Relaxed structures: InGa5P3As3

A uniaxial stress strained InGa5P3As3 along [100]. Positive strain is tensile. Indices refer to the conventional cell of the ordered crystal (Pm). The atoms and the rest of the lattice relaxed, so that the only stress is the imposed one.

InGa5P3As3 (Pm), -1.5% uniaxial strain along [100], relaxed in PBEsol (VASP):
{"group": "Pm", "cell": {"a": 6.782, "b": 3.995, "c": 9.762, "beta": 90.3}, "sites": [["As", "1a", 0.3368, 0, 0.9179], ["As", "1a", 0.9995, 0, 0.2509], ["As", "1b", 0.1806, 0.5, 0.5794], ["Ga", "1a", 0.3402, 0, 0.6661], ["Ga", "1a", 0.6566, 0, 0.331], ["Ga", "1a", 0.995, 0, 0.0005], ["Ga", "1b", 0.1748, 0.5, 0.3296], ["Ga", "1b", 0.5046, 0.5, 0.0069], ["In", "1b", 0.8246, 0.5, 0.6688], ["P", "1a", 0.6531, 0, 0.5721], ["P", "1b", 0.5018, 0.5, 0.2489], ["P", "1b", 0.8325, 0.5, 0.9279]]}

InGa5P3As3 (Pm), -3% uniaxial strain along [100], relaxed in PBEsol (VASP):
{"group": "Pm", "cell": {"a": 6.678, "b": 4.016, "c": 9.783, "beta": 90.73}, "sites": [["As", "1a", 0.0003, 0, 0.2504], ["As", "1a", 0.3379, 0, 0.9172], ["As", "1b", 0.1812, 0.5, 0.5792], ["Ga", "1a", 0.3395, 0, 0.6661], ["Ga", "1a", 0.656, 0, 0.331], ["Ga", "1a", 0.9947, 0, 0.0006], ["Ga", "1b", 0.1738, 0.5, 0.3301], ["Ga", "1b", 0.5034, 0.5, 0.0075], ["In", "1b", 0.8232, 0.5, 0.6697], ["P", "1a", 0.6544, 0, 0.5715], ["P", "1b", 0.5024, 0.5, 0.2488], ["P", "1b", 0.8332, 0.5, 0.928]]}

InGa5P3As3 (Pm), -4.5% uniaxial strain along [100], relaxed in PBEsol (VASP):
{"group": "Pm", "cell": {"a": 6.575, "b": 4.041, "c": 9.806, "beta": 91.22}, "sites": [["As", "1a", 0.0012, 0, 0.2498], ["As", "1a", 0.3391, 0, 0.9167], ["As", "1b", 0.1819, 0.5, 0.5789], ["Ga", "1a", 0.3386, 0, 0.6661], ["Ga", "1a", 0.6553, 0, 0.3311], ["Ga", "1a", 0.9943, 0, 0.0007], ["Ga", "1b", 0.1727, 0.5, 0.3305], ["Ga", "1b", 0.5024, 0.5, 0.0081], ["In", "1b", 0.8216, 0.5, 0.6705], ["P", "1a", 0.6556, 0, 0.5709], ["P", "1b", 0.5032, 0.5, 0.2487], ["P", "1b", 0.834, 0.5, 0.928]]}

InGa5P3As3 (Pm), -4.5% uniaxial strain along [100], other dimensions held, relaxed in PBEsol (VASP):
{"group": "Pm", "cell": {"a": 6.575, "b": 3.976, "c": 9.738, "beta": 90.03}, "sites": [["As", "1a", 0.0012, 0, 0.7503], ["As", "1a", 0.3399, 0, 0.0834], ["As", "1b", 0.1815, 0.5, 0.4211], ["Ga", "1a", 0.3383, 0, 0.3335], ["Ga", "1a", 0.655, 0, 0.6692], ["Ga", "1a", 0.995, 0, 0.9993], ["Ga", "1b", 0.1722, 0.5, 0.6692], ["Ga", "1b", 0.5027, 0.5, 0.9918], ["In", "1b", 0.821, 0.5, 0.3291], ["P", "1a", 0.6554, 0, 0.4297], ["P", "1b", 0.5029, 0.5, 0.7515], ["P", "1b", 0.8348, 0.5, 0.0719]]}
